Relaxed structures: BiSbTe3

One point defect at a time was put into BiSbTe3: Bi-on-Sb antisite; Te vacancy (next to 3 Bi and 3 Sb). The perfect cell has 30 atoms. Its lattice was held, and the atoms relaxed.

BiSbTe3 (P-1), relaxed in PBE+D3(BJ) (VASP):
{"group": "P-1", "cell": {"a": 4.322, "b": 7.497, "c": 10.455, "alpha": 76.63, "beta": 90.0, "gamma": 90.0}, "sites": [["Bi", "2i", 0.2506, 0.8549, 0.1914], ["Sb", "2i", 0.2493, 0.6513, 0.7974], ["Te", "2i", 0.2494, 0.0306, 0.6341], ["Te", "2i", 0.2501, 0.2572, 0.0036], ["Te", "2i", 0.2507, 0.4576, 0.3679]]}

A neutral Bi-on-Sb antisite in BiSbTe3 (P-1), 30-atom cell, relaxed in PBE+D3(BJ) (VASP):
30
Lattice="7.4966 -4.3217 -0.0002 -2.4167 4.3217 10.1716 -7.4966 -8.6435 0.0002" pbc="T T T"
Te -1.94 -5.406 0.046
Te 5.557 -5.41 0.027
Te -1.907 -9.714 0.052
Bi 0.622 -1.084 1.94
Bi 0.639 -9.711 1.992
Bi 0.615 -5.419 1.97
Sb 4.397 -3.243 2.041
Sb -3.106 -7.57 2.061
Sb -3.102 -3.242 2.063
Te 3.186 -5.39 3.733
Te -0.656 -3.241 3.726
Te 3.169 -1.101 3.72
Te -0.657 1.076 3.724
Te -0.664 -7.567 3.753
Te -4.31 -5.403 3.763
Te -1.832 -9.728 6.418
Te -5.565 -7.622 6.394
Te -5.556 -3.169 6.401
Te 1.895 -3.244 6.425
Te -1.755 -1.074 6.444
Te -1.763 -5.396 6.452
Bi -6.799 -5.396 8.106
Sb 0.689 -5.389 8.112
Sb 0.691 -1.09 8.108
Bi -3.049 -7.571 8.21
Bi -3.03 -3.223 8.222
Bi -3.053 1.078 8.219
Te -0.481 -3.239 10.147
Te -0.495 1.056 10.148
Te -7.988 -3.218 10.158

A neutral Te vacancy (next to 3 Bi and 3 Sb) in BiSbTe3 (P-1), 30-atom cell, relaxed in PBE+D3(BJ) (VASP):
29
Lattice="7.4966 -4.3217 -0.0002 -2.4167 4.3217 10.1716 -7.4966 -8.6435 0.0002" pbc="T T T"
Te 5.556 -5.446 0.011
Te -1.914 -9.689 0.057
Bi 0.221 -5.456 1.638
Bi 0.637 -1.09 1.908
Bi 0.649 -9.725 1.966
Sb -2.986 -7.472 2.091
Sb 4.379 -3.296 2.085
Sb -3.074 -3.257 2.154
Te 3.102 -5.445 3.651
Te -0.6 -3.294 3.682
Te 3.197 -1.055 3.685
Te -0.639 1.064 3.718
Te -0.611 -7.529 3.753
Te -4.301 -5.4 3.816
Te 1.933 -3.238 6.361
Te -1.761 -1.11 6.386
Te -1.787 -9.743 6.491
Te -5.567 -7.546 6.456
Te -5.587 -3.253 6.456
Te -1.759 -5.315 6.563
Sb 0.73 -5.373 8.074
Sb 0.682 -1.095 8.069
Sb -6.807 -5.412 8.153
Bi -3.014 1.022 8.2
Bi -3.04 -7.561 8.319
Bi -3.046 -3.113 8.365
Te -0.473 -3.231 10.142
Te -0.496 1.026 10.131
Te -7.938 -3.216 10.156
